Relaxed structures: Zn2STe

In Zn2STe, every Zn atom was replaced by Mg or Cd. Each began in the structure of Zn2STe, and the atoms and the lattice relaxed within its symmetry.

Zn2STe (R3m), relaxed in LDA (GPAW):
{"group": "R3m", "cell": {"a": 3.988, "c": 19.573}, "sites": [["S", "3a", 0, 0, 0.6256], ["Te", "3a", 0, 0, 0.1236], ["Zn", "3a", 0, 0, 0.5092], ["Zn", "3a", 0, 0, 0.9916]]}

Zn2STe (R3m), relaxed in TPSS (VASP):
{"group": "R3m", "cell": {"a": 4.08, "c": 20.012}, "sites": [["S", "3a", 0, 0, 0.6256], ["Te", "3a", 0, 0, 0.1236], ["Zn", "3a", 0, 0, 0.5091], ["Zn", "3a", 0, 0, 0.9917]]}

Cd2STe (R3m), relaxed in LDA (GPAW):
{"group": "R3m", "cell": {"a": 4.284, "c": 21.1}, "sites": [["Cd", "3a", 0, 0, 0.0081], ["Cd", "3a", 0, 0, 0.4912], ["S", "3a", 0, 0, 0.3736], ["Te", "3a", 0, 0, 0.8772]]}

Cd2STe (R3m), relaxed in TPSS (VASP):
{"group": "R3m", "cell": {"a": 4.429, "c": 21.801}, "sites": [["Cd", "3a", 0, 0, 0.0078], ["Cd", "3a", 0, 0, 0.4914], ["S", "3a", 0, 0, 0.3739], ["Te", "3a", 0, 0, 0.8769]]}
